Crystal record: RbK3O2 (P-4m2)

The starting structure is a calculated one from the Open Quantum Materials Database.

Method
The geometry is from r2SCAN (VASP, 520 eV cutoff) under symmetry constraints. Single-point runs followed with the hybrid HSE06 (VASP).

Computing times, on virtual CPUs of a shared Intel Xeon server
Method | k-points | One run
r2SCAN (VASP) | 6×6×4 | 2.3 min on 1 CPU
r2SCAN+rVV10 (VASP) | 6×6×4 | 4.5 min on 1 CPU
B1WC (VASP) | 3×3×2 | 2.7 min on 1 CPU
HSE06 (VASP) | 3×3×2 | 3.5 min on 1 CPU
One run is the wall time to compute the 6-atom cell from scratch, at fixed geometry with those k-points, plus any analysis of its bands, orbitals and charges, which differs between methods.

For the thermal conductivity, force constants were fitted to randomly displaced supercells, with k-meshes of their own, for the phonons' Boltzmann equation with three-phonon, four-phonon and isotope scattering. The crystal is perfect, ordered and at its 0 K volume, and conduction and scattering by electrons are left out. With r2SCAN or PBEsol, half of about 90 measured crystals came within a fifth and nine in ten within a factor of 2, not counting the softest and most anharmonic, for which no value is given. Heat that tunnels between modes is added, by Wigner's formula. Where no program gave Born charges under r2SCAN, PBEsol's were used, which in eleven tests changed a value by up to 4%. Where vibrations are sensitive to thermal motion, as here, PBEsol has typically come out a sixth too low. A random alloy can conduct several times less than an ordered one, and tens of times less if its masses differ widely.

Structure
Tetragonal, P-4m2 (No. 115), with a = 4.579 Å, c = 6.474 Å
O 2g (0, 1/2, 0.257)
K 1b (1/2, 1/2, 0), 1c (1/2, 1/2, 1/2), 1d (0, 0, 1/2)
Rb 1a (0, 0, 0)

Properties
Property | Method and value
Band gap (eV) | r2SCAN gives 2.03, HSE06 gives 2.92
Formation energy (eV/atom) | r2SCAN gives −1.159
Volume per atom (Å³) | r2SCAN gives 22.63
Mean lattice thermal conductivity at 300 K (W/(m K)) | r2SCAN gives 2.17

In r2SCAN the gap is indirect; the valence edge is mainly O p; the conduction edge is mainly K s and Rb s. Local-orbital LDA in the program SIESTA disagrees on the volume per atom, giving 20.42 Å³.

Stability
At 0 K, r2SCAN finds no imaginary vibration at the zone centre.